Crystal record: Tl2SrPb2Se4 (C2/m)

Tl2SrPb2Se4 was built from Cs2SrPb2Se4 (C2/m) by replacing Cs by Tl.

How was it computed?
Our DFT code relaxed the cell in r2SCAN, with our DFT code's soft PAW datasets, plane waves to 500 eV, Gaussian smearing of 0.02 eV. That geometry also served for the hybrid r2SCAN0 (VASP).

Computing times, on virtual CPUs of a shared AMD EPYC server
Method | k-points | One run
r2SCAN (our DFT code) | 6×3×6 | 92 s on 1 CPU
r2SCAN+rVV10 (our DFT code) | 6×3×6 | 71 s on 2 CPUs
TASK (GPAW) | 6×3×6 | not given
r2SCAN0 (VASP) | 3×2×3 | not given
One run is the wall time to compute the 9-atom cell from scratch, at fixed geometry with those k-points, plus any analysis of its bands, orbitals and charges, which differs between methods.

The r2SCAN0 k-mesh misses a band edge, which was reached by a step of 0.20 eV along the r2SCAN bands. Spin-orbit coupling is left out of the properties listed below, though the crystal holds Pb and Tl. r2SCAN0 is a global hybrid on r2SCAN. r2SCAN0 typically makes a semiconductor's gap 0.7 eV too wide.

Where are the atoms?
The crystal is monoclinic (C2/m). Its primitive cell in JSON:
{"lattice_angstrom": [[0.9502, -4.1332, 0.0], [4.3027, 0.9891, 7.3918], [-9.775, -0.0714, -0.2129]], "species": ["Se", "Se", "Se", "Se", "Sr", "Tl", "Tl", "Pb", "Pb"], "fractional": [[0.1894, 0.2681, 0.3787], [0.8106, 0.7319, 0.6213], [0.4785, 0.2367, 0.957], [0.5215, 0.7633, 0.043], [0.0, 0.0, 0.0], [0.1067, 0.5192, 0.2133], [0.8933, 0.4808, 0.7867], [0.3119, 0.9496, 0.6238], [0.6881, 0.0504, 0.3762]]}

What does the calculation predict?
Band gap (eV): r2SCAN gives 1.20, r2SCAN0 gives 2.12
Formation energy (eV/atom): r2SCAN gives −0.874
Volume per atom (Å³): r2SCAN gives 32.79

In r2SCAN the gap is indirect. Local-orbital PBEsol in the program SIESTA disagrees on the band gap, giving 0.64 eV. PBEsol in our DFT code disagrees on the band gap, giving 0.65 eV. The hybrid HSE06 in our DFT code has no result, as it relaxes the crystal to another structure.

What is known of its stability?
At 0 K, r2SCAN finds no imaginary vibration at the zone centre, though PBEsol in our DFT code finds a vibration that is very soft or unstable.